Relaxed structures: Cu2Cr3SbS8

One point defect at a time was put into Cu2Cr3SbS8: Cu vacancy; S-on-Cu antisite; S interstitial. The perfect cell has 28 atoms. Its lattice was held, and the atoms relaxed.

A neutral Cu vacancy in Cu2Cr3SbS8 (R-3m), 28-atom cell, spin-polarized, relaxed in r2SCAN:
27
Lattice="3.5207 6.098 0 3.5207 -6.098 0 0 -4.0654 -11.7356" pbc="T T T"
Cu 3.521 -6.098 -11.1
S 3.521 -8.184 -10.16
S 1.714 -5.055 -10.16
S 5.327 -5.055 -10.16
S 3.521 -2.033 -10.11
Cr 1.747 -3.057 -8.792
Cr 5.295 -3.057 -8.792
Cr 3.521 0.016 -8.792
S 3.521 2.033 -7.539
S 3.521 -3.987 -7.432
S 1.828 -1.055 -7.432
S 5.214 -1.055 -7.432
Cu 3.521 -6.098 -6.526
Sb 3.521 -2.033 -5.766
S 3.521 -6.098 -4.251
S 1.799 -3.026 -4.281
S 5.242 -3.026 -4.281
S 3.521 -0.045 -4.281
Cr 3.521 -4.037 -2.959
Cr 1.785 -1.03 -2.959
Cr 5.257 -1.03 -2.959
S 3.521 -2.033 -1.621
S 1.711 0.988 -1.586
S 5.331 0.988 -1.586
S 3.521 4.123 -1.586
Cu 3.521 2.033 -0.637
Sb 3.521 -6.098 -0.016

A neutral Cu vacancy in Cu2Cr3SbS8 (R-3m), 28-atom cell, spin-polarized, relaxed in PBEsol:
27
Lattice="3.4517 5.9785 0 3.4517 -5.9785 0 0 -3.9857 -11.7186" pbc="T T T"
Cu 3.452 -5.978 -11.064
S 3.452 -8.014 -10.097
S 1.688 -4.961 -10.097
S 5.215 -4.961 -10.097
S 3.452 -1.993 -10.122
Cr 1.731 -2.986 -8.784
Cr 5.172 -2.986 -8.784
Cr 3.452 -0.006 -8.784
S 3.452 1.993 -7.576
S 3.452 -3.934 -7.478
S 1.771 -1.022 -7.478
S 5.133 -1.022 -7.478
Cu 3.452 -5.978 -6.49
Sb 3.452 -1.993 -5.77
S 3.452 -5.978 -4.216
S 1.736 -2.983 -4.219
S 5.167 -2.983 -4.219
S 3.452 -0.012 -4.219
Cr 3.452 -3.931 -2.943
Cr 1.773 -1.024 -2.943
Cr 5.13 -1.024 -2.943
S 3.452 -1.993 -1.581
S 1.69 0.976 -1.641
S 5.213 0.976 -1.641
S 3.452 4.026 -1.641
Cu 3.452 1.993 -0.647
Sb 3.452 -5.978 -0.021

A neutral S-on-Cu antisite in Cu2Cr3SbS8 (R-3m), 28-atom cell, spin-polarized, relaxed in r2SCAN:
28
Lattice="3.5207 6.098 0 3.5207 -6.098 0 0 -4.0654 -11.7356" pbc="T T T"
Sb 3.521 2.033 -11.723
Cu 3.521 -6.098 -11.059
S 3.521 -8.178 -10.157
S 1.719 -5.058 -10.157
S 5.322 -5.058 -10.157
S 3.521 -2.033 -10.151
Cr 1.82 -3.014 -8.86
Cr 5.221 -3.014 -8.86
Cr 3.521 -0.069 -8.86
S 3.521 2.033 -7.781
S 3.521 -4 -7.459
S 1.817 -1.049 -7.459
S 5.224 -1.049 -7.459
Cu 3.521 -6.098 -6.489
Sb 3.521 -2.033 -5.794
S 3.521 2.033 -5.821
S 3.521 -6.098 -4.192
S 1.877 -2.982 -4.113
S 5.164 -2.982 -4.113
S 3.521 -0.135 -4.113
Cr 3.521 -4.061 -2.861
Cr 1.764 -1.019 -2.861
Cr 5.277 -1.019 -2.861
S 3.521 -2.033 -1.552
S 1.713 0.989 -1.531
S 5.329 0.989 -1.531
S 3.521 4.12 -1.531
Cu 3.521 2.033 -0.658

A neutral S-on-Cu antisite in Cu2Cr3SbS8 (R-3m), 28-atom cell, spin-polarized, relaxed in PBEsol:
28
Lattice="3.4517 5.9785 0 3.4517 -5.9785 0 0 -3.9857 -11.7186" pbc="T T T"
Sb 3.452 1.993 -11.687
Cu 3.452 -5.978 -11.067
S 3.452 -1.993 -10.153
S 3.452 -8.001 -10.092
S 1.7 -4.967 -10.092
S 5.203 -4.967 -10.092
Cr 1.793 -2.95 -8.844
Cr 5.11 -2.95 -8.844
Cr 3.452 -0.078 -8.844
S 3.452 1.993 -7.77
S 3.452 -3.933 -7.487
S 1.771 -1.023 -7.487
S 5.132 -1.023 -7.487
Cu 3.452 -5.978 -6.49
Sb 3.452 -1.993 -5.786
S 3.452 1.993 -5.794
S 3.452 -5.978 -4.213
S 1.817 -2.937 -4.062
S 5.087 -2.937 -4.062
S 3.452 -0.105 -4.062
Cr 3.452 -3.998 -2.866
Cr 1.715 -0.99 -2.866
Cr 5.189 -0.99 -2.866
S 3.452 -1.993 -1.562
S 1.688 0.975 -1.564
S 5.215 0.975 -1.564
S 3.452 4.029 -1.564
Cu 3.452 1.993 -0.655

A neutral S interstitial in Cu2Cr3SbS8 (R-3m), 28-atom cell, spin-polarized, relaxed in r2SCAN:
29
Lattice="3.5207 6.098 0 3.5207 -6.098 0 0 -4.0654 -11.7356" pbc="T T T"
Sb 6.87 -4.155 -11.608
Cu 3.383 -6.142 -11.104
S 5.198 -5.175 -10.053
S 1.631 -5.108 -10.091
S 3.387 -8.224 -10.035
S 3.503 -2.09 -10.04
Cr 1.676 -3.11 -8.79
Cr 3.462 -0.063 -8.761
Cr 5.21 -3.131 -8.746
S 3.441 -4.107 -7.466
S 5.184 -1.114 -7.45
S 3.47 1.972 -7.492
S 1.752 -1.125 -7.426
Cu 3.463 -6.173 -6.519
Sb 3.49 -2.141 -5.931
Cu 3.559 2.019 -5.251
S 3.579 -0.137 -4.452
S 5.256 -2.972 -4.367
S 3.534 -6.087 -4.272
S 1.876 -3.148 -4.271
Cr 1.792 -1.088 -3.092
Cr 5.314 -0.984 -2.996
Cr 3.682 -4.057 -2.869
S 2.314 1.061 -2.438
S 3.496 -1.928 -1.68
S 3.603 4.204 -1.682
S 5.391 1.01 -1.647
S 1.444 1.767 -0.779
Cu 3.866 2.277 -0.493

A neutral S interstitial in Cu2Cr3SbS8 (R-3m), 28-atom cell, spin-polarized, relaxed in PBEsol:
29
Lattice="3.4517 5.9785 0 3.4517 -5.9785 0 0 -3.9857 -11.7186" pbc="T T T"
Sb 6.734 -4.086 -11.607
Cu 3.32 -6.038 -11.099
S 1.603 -5.015 -10.06
S 3.317 -8.063 -10.009
S 5.084 -5.081 -10.015
S 3.432 -2.047 -10.032
Cr 1.643 -3.047 -8.787
Cr 5.101 -3.073 -8.734
Cr 3.389 -0.062 -8.748
S 3.363 -4.049 -7.507
S 1.7 -1.097 -7.456
S 5.086 -1.087 -7.474
S 3.403 1.937 -7.479
Cu 3.388 -6.053 -6.493
Sb 3.414 -2.116 -5.92
Cu 3.494 1.981 -5.252
S 3.516 -0.122 -4.409
S 3.47 -5.957 -4.261
S 5.179 -2.909 -4.315
S 1.839 -3.103 -4.21
Cr 1.758 -1.069 -3.083
Cr 5.212 -0.961 -2.991
Cr 3.647 -3.973 -2.836
S 2.294 1.037 -2.443
S 3.425 -1.877 -1.67
S 5.288 0.997 -1.669
S 3.538 4.111 -1.705
S 1.377 1.787 -0.791
Cu 3.775 2.219 -0.495
